Relaxed structures: GeSb4Te7

One point defect at a time was put into GeSb4Te7: Te vacancy (site 2 of 4); Ge-on-Te antisite (site 4 of 4). The perfect cell has 36 atoms. Its lattice was held, and the atoms relaxed.

GeSb4Te7 (P-3m1), relaxed in rev-vdW-DF2 (VASP):
{"group": "P-3m1", "cell": {"a": 4.304, "c": 23.65}, "sites": [["Ge", "1b", 0, 0, 0.5], ["Sb", "2d", "1/3", "2/3", 0.0843], ["Sb", "2d", "1/3", "2/3", 0.3433], ["Te", "1a", 0, 0, 0], ["Te", "2c", 0, 0, 0.2701], ["Te", "2d", "1/3", "2/3", 0.5715], ["Te", "2d", "1/3", "2/3", 0.8422]]}

GeSb4Te7 (P-3m1), relaxed in LDA (CP2K):
{"group": "P-3m1", "cell": {"a": 4.257, "c": 23.17}, "sites": [["Ge", "1b", 0, 0, 0.5], ["Sb", "2d", "1/3", "2/3", 0.0847], ["Sb", "2d", "1/3", "2/3", 0.3431], ["Te", "1a", 0, 0, 0], ["Te", "2c", 0, 0, 0.2691], ["Te", "2d", "1/3", "2/3", 0.5712], ["Te", "2d", "1/3", "2/3", 0.8411]]}

A neutral Te vacancy (site 2 of 4) in GeSb4Te7 (P-3m1), 36-atom cell, relaxed in rev-vdW-DF2 (VASP):
{"group": "P31m", "cell": {"a": 7.455, "c": 23.65}, "sites": [["Ge", "1a", 0, 0, 0.5063], ["Ge", "2b", "1/3", "2/3", 0.5002], ["Sb", "3c", 0, 0.3355, 0.0823], ["Sb", "3c", 0, 0.3357, 0.3449], ["Sb", "3c", 0, 0.6675, 0.9129], ["Sb", "3c", 0, 0.6919, 0.6593], ["Te", "1a", 0, 0, 0.2729], ["Te", "1a", 0, 0, 0.9974], ["Te", "2b", "1/3", "2/3", 0.2714], ["Te", "2b", "1/3", "2/3", 0.7263], ["Te", "2b", "1/3", "2/3", 0.9988], ["Te", "3c", 0, 0.3284, 0.8399], ["Te", "3c", 0, 0.3371, 0.5739], ["Te", "3c", 0, 0.6642, 0.431], ["Te", "3c", 0, 0.6663, 0.1562]]}

A neutral Te vacancy (site 2 of 4) in GeSb4Te7 (P-3m1), 36-atom cell, relaxed in LDA (CP2K):
{"group": "P31m", "cell": {"a": 7.373, "c": 23.17}, "sites": [["Ge", "1a", 0, 0, 0.5056], ["Ge", "2b", "1/3", "2/3", 0.5002], ["Sb", "3c", 0, 0.3351, 0.083], ["Sb", "3c", 0, 0.3357, 0.3442], ["Sb", "3c", 0, 0.6671, 0.9129], ["Sb", "3c", 0, 0.6898, 0.6591], ["Te", "1a", 0, 0, 0.2716], ["Te", "1a", 0, 0, 0.9982], ["Te", "2b", "1/3", "2/3", 0.27], ["Te", "2b", "1/3", "2/3", 0.7275], ["Te", "2b", "1/3", "2/3", 0.9991], ["Te", "3c", 0, 0.3295, 0.8393], ["Te", "3c", 0, 0.3368, 0.5733], ["Te", "3c", 0, 0.6641, 0.4312], ["Te", "3c", 0, 0.6667, 0.1577]]}

A neutral Ge-on-Te antisite (site 4 of 4) in GeSb4Te7 (P-3m1), 36-atom cell, relaxed in rev-vdW-DF2 (VASP):
{"group": "P-31m", "cell": {"a": 7.455, "c": 23.65}, "sites": [["Ge", "1a", 0, 0, 0], ["Ge", "1b", 0, 0, 0.5], ["Ge", "2d", "1/3", "2/3", 0.5], ["Sb", "6k", 0, 0.3128, 0.0787], ["Sb", "6k", 0, 0.332, 0.3409], ["Te", "2c", "1/3", "2/3", 0], ["Te", "2e", 0, 0, 0.2665], ["Te", "4h", "1/3", "2/3", 0.2674], ["Te", "6k", 0, 0.3335, 0.5722], ["Te", "6k", 0, 0.3339, 0.846]]}

A neutral Ge-on-Te antisite (site 4 of 4) in GeSb4Te7 (P-3m1), 36-atom cell, relaxed in LDA (CP2K):
{"group": "P-31m", "cell": {"a": 7.373, "c": 23.17}, "sites": [["Ge", "1a", 0, 0, 0], ["Ge", "1b", 0, 0, 0.5], ["Ge", "2d", "1/3", "2/3", 0.5], ["Sb", "6k", 0, 0.3123, 0.0788], ["Sb", "6k", 0, 0.3317, 0.3404], ["Te", "2c", "1/3", "2/3", 0], ["Te", "2e", 0, 0, 0.265], ["Te", "4h", "1/3", "2/3", 0.2662], ["Te", "6k", 0, 0.3336, 0.5718], ["Te", "6k", 0, 0.3345, 0.845]]}
